Computed properties of Ti2Cr2C3 (C2/m)

The starting structure is a calculated one, made by putting other elements into a structure from the Materials Project or the Crystallography Open Database and relaxing it with the learned potential PET-OMat.

How was it computed?
We optimised the atoms and lattice with plane-wave r2SCAN in VASP, keeping the symmetry. For comparison we relaxed it with PBEsol (VASP).

Computing times, on virtual CPUs of a shared Intel Xeon server
Method | k-points | One run
r2SCAN (VASP) | 13×13×8 | not given
r2SCAN (GPAW) | 13×13×8 | 7.5 min on 8 CPUs
PBEsol (VASP) | 13×13×8 | not given
revTPSS (VASP) | 13×13×8 | not given
OFR2 (VASP) | 13×13×8 | not given
RPA@r2SCAN (VASP) | n/a | not given
One run is the wall time to compute the 7-atom cell from scratch, at fixed geometry with those k-points, plus any analysis of its bands, orbitals and charges, which differs between methods. The RPA's time for a cell covers about twenty starts of its program, on the primitive cell and several k-meshes, which count as one run.

The properties listed below are for a state with no moment on Cr. The formation energy's elemental references include diamond-cubic C. The density of states is a broadened average over interpolated bands, and can be 20% or more from the value at the Fermi level itself.

Where are the atoms?
data_Ti2Cr2C3
_symmetry_space_group_name_H-M 'C2/m'
_symmetry_Int_Tables_number 12
_cell_length_a 10.122
_cell_length_b 2.979
_cell_length_c 5.095
_cell_angle_alpha 90
_cell_angle_beta 107.75
_cell_angle_gamma 90
loop_
_atom_site_label
_atom_site_fract_x
_atom_site_fract_y
_atom_site_fract_z
C1 0 0 0
C2 0.242 0 0.7423
Ti1 0.3847 0 0.1449
Cr1 0.1519 0 0.3405

What does the calculation predict?
Property | Method and value
Formation energy (eV/atom) | r2SCAN gives −0.545, PBEsol gives −0.596
Volume per atom (Å³) | r2SCAN gives 10.45, PBEsol gives 10.18
Density of states at E_F (states/eV per atom) | r2SCAN gives 0.66, PBEsol gives 0.66

It has no band gap in r2SCAN, and the states at the Fermi level are mainly Cr d and Ti d. The hybrid HSE06 in the program VASP has no result, as it failed a test of convergence.

What is known of its stability?
At 0 K, the machine-learned potential SevenNet-l3i5 finds no imaginary vibration in a supercell of 56 atoms. The RPA's numerical error is about 5 meV per atom in a crystal with a clear gap and 15 in one without, or at times three times that, so it doesn't resolve smaller differences. Its formation energies count from magnetic elements whose own energies can be 0.1 to 0.2 eV per atom off. In RPA@r2SCAN (VASP), at the r2SCAN geometry, this crystal's formation energy from the elements is −0.542 eV/atom.